MgPb3Se2Te2 (Cmmm)

MgPb3Se2Te2 was derived from MgCd3Se2Te2 (Cmmm; itself made from CdTe by substitution) by replacing Cd by Pb.

VASP relaxed the cell in r2SCAN, with PBE PAW potentials (Mg, Se, Te, Pb_d), a 450 eV cutoff, Gaussian smearing of 0.1 eV. That geometry also served for the hybrid HSE06 (VASP). A copy was also relaxed with PBEsol (VASP).

Computing times, on virtual CPUs of a shared Intel Xeon server
Method | k-points | One run
r2SCAN (VASP) | 6×6×9 | 3.2 min on 6 CPUs
PBEsol (VASP) | 6×6×9 | 4.5 min on 1 CPU
SCAN (VASP) | 6×6×9 | 10 min on 2 CPUs
CAM-B3LYP (VASP) | 3×3×5 | 2.8 min on 16 CPUs
HSE06 (VASP) | 3×3×5 | 4.4 min on 16 CPUs
One run is the wall time to compute the 8-atom cell from scratch, at fixed geometry with those k-points, plus any analysis of its bands, orbitals and charges, which differs between methods.

A machine-learned potential finds that this structure, once disturbed, distorts and gains at least 20 meV per atom. Spin-orbit coupling is left out of the properties listed below, though the crystal holds Pb and Te. Optical values are for the mean permittivity over polarisations, from direct transitions, broadened by 0.1 eV or more, and lack excitons, local fields and phonons. They have a k-mesh of their own (10×10×14), which can leave them a few per cent off. For HSE06 they come from the transitions of r2SCAN, all moved by the difference between the direct gaps, which can jump by a few tenths of an eV where that gap changes its k-point or its bands. The onset of absorption is not the band gap. In tests on known crystals, it was typically 23% too low in PBEsol and 8% too low in r2SCAN, but 9% too high with the hybrid HSE06.

The crystal is orthorhombic (Cmmm). Its primitive cell in POSCAR format:
MgPb3Se2Te2
1.0
4.3901 -6.2963 0
4.3901 6.2963 0
0 0 4.3619
Mg Se Pb Te
1 2 3 2
Direct
0 0 0.5
0.2424 0.7576 0.5
0.7576 0.2424 0.5
0 0.5 0
0.5 0 0
0.5 0.5 0.5
0.2274 0.2274 0
0.7726 0.7726 0

At 0 K, the machine-learned potential MACE-MPA-0 finds it unstable, with imaginary vibration at the zone centre (down to 114i cm⁻¹).

Property | Method and value
Band gap (eV) | r2SCAN gives 0.61, HSE06 gives 0.73, PBEsol gives 0.16
Formation energy (eV/atom) | r2SCAN gives −0.688, PBEsol gives −0.547
Volume per atom (Å³) | r2SCAN gives 30.14, PBEsol gives 29.13
Onset of strong absorption (10 per μm), in eV | r2SCAN gives 1.85, HSE06 gives 1.96, PBEsol gives 1.50

In r2SCAN the gap is nearly direct; the valence edge is mainly Pb s, Se p and Te p; the conduction edge is mainly Pb p and Se s. CAM-B3LYP typically makes a semiconductor's gap 2.5 eV too wide. The hybrid CAM-B3LYP in the program VASP disagrees on the band gap, giving 2.96 eV.